Mn11Fe12C6 (Fm-3m)

The starting structure is that of Mn23C6 (Fm-3m), with the Mn on one of its sites replaced by Fe.

VASP relaxed the atoms and the lattice in PBE, with PBE PAW potentials (C, Mn_pv, Fe_pv), a 520 eV cutoff, Gaussian smearing of 0.1 eV and 5×5×5 k-points along the computed cell's own vectors. The spins are collinear and spin–orbit coupling is left out, so no moment has an orbital part. An atom's moment is the part within a sphere round it, so the atoms' moments needn't add up to the cell's. In a test, such moments on V to Ni lay typically 0.2 to 0.4 μB from measured ordered moments.

Computing times, on virtual CPUs of a shared server
Method | k-points | Work | Runs | Total CPU time
PBE (VASP) | 5×5×5 | 1 cell of 29 atoms, relaxed | 4 | 5.6 h
A total includes any relaxation, mostly from another method's geometry, and further runs for band edges, spin states, other properties or references, whose cells and meshes can differ.

The PBE formation energy is against the pure elements, each relaxed by the same method, and has no fitted corrections. In a test on known compounds, such values lay typically 0.05 eV per atom from measured enthalpies, and over 0.18 in one case of ten. It doesn't show whether the crystal is stable against other compounds.

Property | Method and value
Net spin moment of the 29-atom cell | PBE gives 30.20 μB
Formation energy | PBE gives 0.014 eV/atom
Volume | PBE gives 9.62 Å³ per atom

In PBE the state given has parallel spins, and no gap or one of under 0.1 eV. Its spins started with sizes of 4 μB on Mn and 3 μB on Fe. The crystal was relaxed from a start with parallel spins. No other order was tried, so the true one is left open. The relaxation kept the symmetry of the atoms and their starting spins. Any distortions of under 0.02 Å were then averaged out.

The crystal is cubic, Fm-3m (No. 225), with a = 10.374 Å. These and the sites are of the conventional cell, and the computed one has 29 atoms.

Element | Site | Position | Spin moment in PBE (μB)
C | 24e | 0, 0, 0.2203 | −0.08
Mn | 4b | 0, 0, 1/2 | 1.38
Mn | 8c | 1/4, 1/4, 1/4 | 0.43
Mn | 32f | 0.1195, 0.1195, 0.1195 | 0.88
Fe | 48i | 0, 0.1689, 0.3311 | 1.80